Orthorhombic Y3Cu3AlIn2 from first principles

Y3Cu3AlIn2 was derived from YCuIn (P-62m) by replacing 33.3% of the In by Al in an ordered pattern, then rearranging the Al and In atoms into a pattern of space group Ama2.

We optimised the atoms and lattice with plane-wave r2SCAN in VASP, keeping the symmetry. For comparison we relaxed it with PBEsol (VASP) and the machine-learned potential MACE-MPA-0.

Computing times, on virtual CPUs of a shared Intel Xeon server
Method | k-points | One run
r2SCAN (VASP) | 5×5×4 | not given
r2SCAN (GPAW) | 5×5×4 | 14 min on 8 CPUs
PBEsol (VASP) | 5×5×4 | not given
MACE-MPA-0 | n/a | under 1 s on 1 CPU
One run is the wall time to compute the 18-atom cell from scratch, at fixed geometry with those k-points, plus any analysis of its bands, orbitals and charges, which differs between methods.

The density of states is a broadened average over interpolated bands, and can be 20% or more from the value at the Fermi level itself. The k-mesh alone can make changes of about 3% in the density of states, so its trend here is hardly resolved.

The crystal is orthorhombic (Ama2). Its primitive cell in POSCAR format:
Y3Cu3AlIn2
1.0
7.3252 -0.0213 0
-3.681 6.3757 0
0 0 7.8465
Cu Y Al In
6 6 2 4
Direct
0.9822 0.0081 0
0.9822 0.0081 0.5
0.3281 0.6777 0.25
0.3131 0.655 0.75
0.6514 0.3242 0.25
0.6364 0.3319 0.75
0.3959 0.0011 0.0013
0.3959 0.0011 0.4987
0.5686 0.5875 0.9987
0.5686 0.5875 0.5013
0.9822 0.4092 0
0.9822 0.4092 0.5
0.7387 0.9993 0.25
0.2258 0.2429 0.75
0.7314 0.0026 0.75
0.2331 0.2534 0.25
0.9784 0.7486 0.25
0.986 0.7524 0.75

Property | Method and value
Formation energy (eV/atom) | r2SCAN gives −0.503, PBEsol gives −0.464, MACE-MPA-0 gives −0.444
Volume per atom (Å³) | r2SCAN gives 20.32, PBEsol gives 19.74, MACE-MPA-0 gives 20.69
Bulk modulus (GPa) | MACE-MPA-0 gives 77
Density of states within 0.4 eV of E_F (states/eV per atom) | r2SCAN gives 0.49, PBEsol gives 0.53

It has no band gap in r2SCAN.

At 0 K, MACE-MPA-0 finds no imaginary vibration at the zone centre. In r2SCAN another ordering, of space group Amm2, lies 5 meV/atom lower.